Relaxed structures: WCo3Al2

Films of WCo3Al2 with (110) faces were cut to different thicknesses. Each has the bulk's composition, and bare surfaces. The in-plane lattice was held at the bulk's, and all atoms relaxed.

The (110) surface of WCo3Al2 (P4/mmm), 3.9 Å film, spin-polarized, relaxed in r2SCAN:
12
Lattice="9.3706 0 0 0 3.8755 0 0 0 14.9349" pbc="T T F"
W 0 1.938 6.331
Al 2.928 1.938 6.374
Al 6.443 1.938 6.374
Co 1.381 0 6.591
Co 7.989 0 6.591
Co 4.685 0 6.652
Co 1.381 1.938 8.344
Co 4.685 1.938 8.283
Co 7.989 1.938 8.344
W 0 0 8.604
Al 2.928 0 8.561
Al 6.443 0 8.561

The (110) surface of WCo3Al2 (P4/mmm), 3.9 Å film, spin-polarized, relaxed in PBEsol:
12
Lattice="9.357 0 0 0 3.8714 0 0 0 14.9349" pbc="T T F"
W 0 1.936 6.343
Al 2.963 1.936 6.373
Al 6.394 1.936 6.373
Co 1.377 0 6.607
Co 7.979 0 6.607
Co 4.678 0 6.791
Co 4.678 1.936 8.144
Co 1.377 1.936 8.327
Co 7.979 1.936 8.327
W 0 0 8.592
Al 2.963 0 8.562
Al 6.394 0 8.562

The (110) surface of WCo3Al2 (P4/mmm), 5.8 Å film, relaxed in r2SCAN:
18
Lattice="9.3706 0 0 0 3.8755 0 0 0 16.8698" pbc="T T F"
Al 3.166 1.938 6.348
Al 6.205 1.938 6.348
Co 4.685 0 6.507
Co 1.689 0 6.614
Co 7.682 0 6.614
W 0 1.938 6.591
W 0 0 8.435
Al 3.25 0 8.435
Al 6.121 0 8.435
Co 1.736 1.938 8.435
Co 4.685 1.938 8.435
Co 7.635 1.938 8.435
Co 1.689 0 10.256
Co 7.682 0 10.256
W 0 1.938 10.279
Co 4.685 0 10.363
Al 3.166 1.938 10.522
Al 6.205 1.938 10.522

The (110) surface of WCo3Al2 (P4/mmm), 5.8 Å film, relaxed in PBEsol:
18
Lattice="9.357 0 0 0 3.8714 0 0 0 16.8698" pbc="T T F"
Al 3.161 1.936 6.339
Al 6.196 1.936 6.339
Co 4.678 0 6.514
Co 1.67 0 6.615
Co 7.687 0 6.615
W 0 1.936 6.589
W 0 0 8.435
Al 3.239 0 8.435
Al 6.118 0 8.435
Co 1.713 1.936 8.435
Co 4.678 1.936 8.435
Co 7.644 1.936 8.435
Co 1.67 0 10.255
Co 7.687 0 10.255
W 0 1.936 10.281
Co 4.678 0 10.356
Al 3.161 1.936 10.531
Al 6.196 1.936 10.531

The (110) surface of WCo3Al2 (P4/mmm), 7.7 Å film, relaxed in r2SCAN:
24
Lattice="9.3706 0 0 0 3.8755 0 0 0 18.8047" pbc="T T F"
Al 3.139 1.938 6.314
Al 6.232 1.938 6.314
Co 4.685 0 6.449
Co 1.662 0 6.611
Co 7.709 0 6.611
W 0 1.938 6.692
Al 3.263 0 8.386
Al 6.108 0 8.386
Co 1.793 1.938 8.443
Co 4.685 1.938 8.389
Co 7.577 1.938 8.443
W 0 0 8.496
W 0 1.938 10.309
Co 1.793 0 10.361
Co 4.685 0 10.415
Co 7.577 0 10.361
Al 3.263 1.938 10.418
Al 6.108 1.938 10.418
W 0 0 12.113
Co 1.662 1.938 12.194
Co 7.709 1.938 12.194
Co 4.685 1.938 12.356
Al 3.139 0 12.491
Al 6.232 0 12.491

The (110) surface of WCo3Al2 (P4/mmm), 7.7 Å film, relaxed in PBEsol:
24
Lattice="9.357 0 0 0 3.8714 0 0 0 18.8047" pbc="T T F"
Al 3.137 1.936 6.302
Al 6.22 1.936 6.302
Co 4.678 0 6.461
Co 1.633 0 6.609
Co 7.724 0 6.609
W 0 1.936 6.686
Al 3.251 0 8.389
Al 6.106 0 8.389
Co 1.77 1.936 8.437
Co 4.678 1.936 8.388
Co 7.586 1.936 8.437
W 0 0 8.505
W 0 1.936 10.3
Co 1.77 0 10.368
Co 4.678 0 10.416
Co 7.586 0 10.368
Al 3.251 1.936 10.416
Al 6.106 1.936 10.416
W 0 0 12.119
Co 1.633 1.936 12.196
Co 7.724 1.936 12.196
Co 4.678 1.936 12.344
Al 3.137 0 12.503
Al 6.22 0 12.503
